Relaxed structures: Hf3TiO8

In Hf3TiO8, every Ti atom was replaced by Zr, Sn or W. Each began in the structure of Hf3TiO8, and the atoms and the lattice relaxed within its symmetry.

Hf3TiO8 (C222), relaxed in r2SCAN (VASP):
{"group": "C222", "cell": {"a": 5.553, "b": 10.285, "c": 5.559}, "sites": [["Hf", "2b", 0, 0.5, 0], ["Hf", "4k", 0.25, 0.25, 0.7457], ["O", "4g", 0, 0.2978, 0], ["O", "4h", 0, 0.197, 0.5], ["O", "8l", 0.2442, 0.0427, 0.7423], ["Ti", "2d", 0, 0, 0.5]]}

Hf3TiO8 (C222), relaxed in LAK (VASP):
{"group": "C222", "cell": {"a": 5.577, "b": 10.401, "c": 5.576}, "sites": [["Hf", "2b", 0, 0.5, 0], ["Hf", "4k", 0.25, 0.25, 0.7458], ["O", "4g", 0, 0.2987, 0], ["O", "4h", 0, 0.1965, 0.5], ["O", "8l", 0.2444, 0.0435, 0.7426], ["Ti", "2d", 0, 0, 0.5]]}

Hf3ZrO8 (C222), relaxed in r2SCAN (VASP):
{"group": "C222", "cell": {"a": 5.64, "b": 10.532, "c": 5.64}, "sites": [["Hf", "2b", 0, 0.5, 0], ["Hf", "4k", 0.25, 0.25, 0.7507], ["O", "4g", 0, 0.2977, 0], ["O", "4h", 0, 0.2041, 0.5], ["O", "8l", 0.2489, 0.4511, 0.7517], ["Zr", "2d", 0, 0, 0.5]]}

Hf3ZrO8 (C222), relaxed in LAK (VASP):
{"group": "C222", "cell": {"a": 5.661, "b": 10.652, "c": 5.655}, "sites": [["Hf", "2b", 0, 0.5, 0], ["Hf", "4k", 0.25, 0.25, 0.7507], ["O", "4g", 0, 0.2984, 0], ["O", "4h", 0, 0.2037, 0.5], ["O", "8l", 0.2488, 0.4502, 0.7519], ["Zr", "2d", 0, 0, 0.5]]}

Hf3SnO8 (C222), relaxed in r2SCAN (VASP):
{"group": "C222", "cell": {"a": 5.617, "b": 10.514, "c": 5.615}, "sites": [["Hf", "2b", 0, 0.5, 0], ["Hf", "4k", 0.25, 0.25, 0.7506], ["O", "4g", 0, 0.2993, 0], ["O", "4h", 0, 0.2008, 0.5], ["O", "8l", 0.2498, 0.4524, 0.7497], ["Sn", "2d", 0, 0, 0.5]]}

Hf3SnO8 (C222), relaxed in PBEsol (VASP):
{"group": "C222", "cell": {"a": 5.608, "b": 10.539, "c": 5.608}, "sites": [["Hf", "2b", 0, 0.5, 0], ["Hf", "4k", 0.25, 0.25, 0.7509], ["O", "4g", 0, 0.2999, 0], ["O", "4h", 0, 0.2007, 0.5], ["O", "8l", 0.2493, 0.4515, 0.7502], ["Sn", "2d", 0, 0, 0.5]]}

Hf3SnO8 (C222), relaxed in LAK (VASP):
{"group": "C222", "cell": {"a": 5.633, "b": 10.612, "c": 5.625}, "sites": [["Hf", "2b", 0, 0.5, 0], ["Hf", "4k", 0.25, 0.25, 0.7503], ["O", "4g", 0, 0.3, 0], ["O", "4h", 0, 0.1997, 0.5], ["O", "8l", 0.2498, 0.048, 0.7492], ["Sn", "2d", 0, 0, 0.5]]}

Hf3WO8 (C222), relaxed in r2SCAN (VASP):
{"group": "C222", "cell": {"a": 5.643, "b": 10.214, "c": 5.636}, "sites": [["Hf", "2b", 0, 0.5, 0], ["Hf", "4k", 0.25, 0.25, 0.7496], ["O", "4g", 0, 0.295, 0], ["O", "4h", 0, 0.2015, 0.5], ["O", "8l", 0.2483, 0.0419, 0.7463], ["W", "2d", 0, 0, 0.5]]}

Hf3WO8 (C222), relaxed in LAK (VASP):
{"group": "C222", "cell": {"a": 5.693, "b": 10.365, "c": 5.617}, "sites": [["Hf", "2b", 0, 0.5, 0], ["Hf", "4k", 0.25, 0.25, 0.7509], ["O", "4g", 0, 0.2955, 0], ["O", "4h", 0, 0.1974, 0.5], ["O", "8l", 0.2485, 0.4551, 0.7449], ["W", "2d", 0, 0, 0.5]]}

Hf3SnO8 (C222), held on the lattice of Hf3TiO8, relaxed in r2SCAN (VASP):
{"group": "C222", "cell": {"a": 5.553, "b": 10.285, "c": 5.559}, "sites": [["Hf", "2b", 0, 0.5, 0], ["Hf", "4k", 0.25, 0.25, 0.7505], ["O", "4g", 0, 0.2973, 0], ["O", "4h", 0, 0.2028, 0.5], ["O", "8l", 0.2499, 0.0452, 0.7494], ["Sn", "2d", 0, 0, 0.5]]}

Hf3SnO8 (C222), held on the lattice of Hf3TiO8, relaxed in PBEsol (VASP):
{"group": "C222", "cell": {"a": 5.541, "b": 10.275, "c": 5.547}, "sites": [["Hf", "2b", 0, 0.5, 0], ["Hf", "4k", 0.25, 0.25, 0.7507], ["O", "4g", 0, 0.2976, 0], ["O", "4h", 0, 0.203, 0.5], ["O", "8l", 0.2498, 0.4545, 0.7497], ["Sn", "2d", 0, 0, 0.5]]}

Hf3SnO8 (C222), held on the lattice of Hf3TiO8, relaxed in LAK (VASP):
{"group": "C222", "cell": {"a": 5.577, "b": 10.402, "c": 5.576}, "sites": [["Hf", "2b", 0, 0.5, 0], ["Hf", "4k", 0.25, 0.25, 0.7502], ["O", "4g", 0, 0.2982, 0], ["O", "4h", 0, 0.2014, 0.5], ["O", "8l", 0.2495, 0.0459, 0.7489], ["Sn", "2d", 0, 0, 0.5]]}
